Orthorhombic Ag2CdTiS2Te2 from first principles

Ag2CdTiS2Te2 was derived from Ag2CdSnS2Te2 (Fmm2) by replacing Sn by Ti.

We optimised the atoms and lattice with plane-wave r2SCAN in our DFT code, keeping the symmetry. We then ran the hybrid HSE06 (VASP) on the result. For comparison we relaxed it with PBEsol (our DFT code).

Computing times, on virtual CPUs of a shared AMD EPYC server
Method | k-points | One run
r2SCAN (our DFT code) | 7×7×7 | 3.3 min on 1 CPU
PBEsol (our DFT code) | 7×7×7 | 2.2 min on 1 CPU
revTPSS (VASP) | 7×7×7 | not given
TASK (VASP) | 7×7×7 | not given
HSE06 (VASP) | 4×4×4 | not given
One run is the wall time to compute the 8-atom cell from scratch, at fixed geometry with those k-points, plus any analysis of its bands, orbitals and charges, which differs between methods.

Spin-orbit coupling is left out of the properties listed below, though the crystal holds Te. The formation energy's elemental references include the S8 molecule.

The crystal is orthorhombic (Fmm2). Its primitive cell in JSON:
{"lattice_angstrom": [[0.0, 4.3757, 6.0156], [4.1735, 0.0, 6.0156], [4.1735, 4.3757, 0.0]], "species": ["S", "S", "Ag", "Ag", "Cd", "Ti", "Te", "Te"], "fractional": [[0.6263, 0.1576, 0.3737], [0.1576, 0.6263, 0.8424], [0.4969, 0.4969, 0.0031], [0.9969, 0.9969, 0.5031], [0.7771, 0.7771, 0.2229], [0.2926, 0.2926, 0.7074], [0.3807, 0.9238, 0.0762], [0.9238, 0.3807, 0.6193]]}

Ti has 2 S at 2.29 and 2 Te at 2.62 Å; Cd has 2 S at 2.61 and 2 Te at 2.81 Å; Ag has 2 S at 2.53 and 2 Te at 2.81 Å.

Property | Method and value
Band gap (eV) | r2SCAN gives 0.24, HSE06 gives 0.78, PBEsol gives 0.00
Formation energy (eV/atom) | r2SCAN gives −0.590, PBEsol gives −0.430
Volume per atom (Å³) | r2SCAN gives 27.46, PBEsol gives 26.31
Highest TO phonon at Γ (cm⁻¹) | r2SCAN gives 392, PBEsol gives 396

At 0 K, r2SCAN finds no imaginary vibration at the zone centre.